CaPI (Fmmm)

This crystal was built from BaSbBr (Fmmm; itself made from BaTe2 by substitution) by replacing Ba by Ca, then replacing Br by I, then replacing Sb by P.

The geometry is from PBE (VASP, 450 eV cutoff) under symmetry constraints. Values from the machine-learned potential PET-OMat-S follow a separate relaxation.

Computing times, on virtual CPUs of a shared server
Method | k-points | One run
PBE (VASP) | 7×7×7 | 3.2 min on 1 CPU
PET-OMat-S | n/a | under 1 s on 1 CPU
One run is the wall time to compute the 6-atom cell from scratch, at fixed geometry with those k-points, plus any analysis of its bands, orbitals and charges, which differs between methods.

A machine-learned potential finds that this structure, once disturbed, distorts and gains at least 295 meV per atom. The density of states is a broadened average over interpolated bands, and can be 20% or more from the value at the Fermi level itself. The formation energy's elemental references include the I2 molecule and orthorhombic P.

The crystal is orthorhombic (Fmmm). Its primitive cell in JSON:
{"lattice_angstrom": [[0.0, 5.48, 4.4682], [3.8262, 0.0, 4.4682], [3.8262, 5.48, 0.0]], "species": ["I", "I", "P", "P", "Ca", "Ca"], "fractional": [[0.8392, 0.1608, 0.8392], [0.1608, 0.8392, 0.1608], [0.3847, 0.3847, 0.6153], [0.6153, 0.6153, 0.3847], [0.75, 0.75, 0.75], [0.25, 0.25, 0.25]]}

Property | PBE | PET-OMat-S
Formation energy (eV/atom) | −0.790 | −0.800
Volume per atom (Å³) | 31.23 | 30.84
Density of states at E_F (states/eV per atom) | 0.67 | n/a

It has no band gap in PBE, and the states at the Fermi level are mainly P p.

At 0 K, PET-OMat-S finds it unstable, with imaginary vibration at the zone centre (down to 62i cm⁻¹).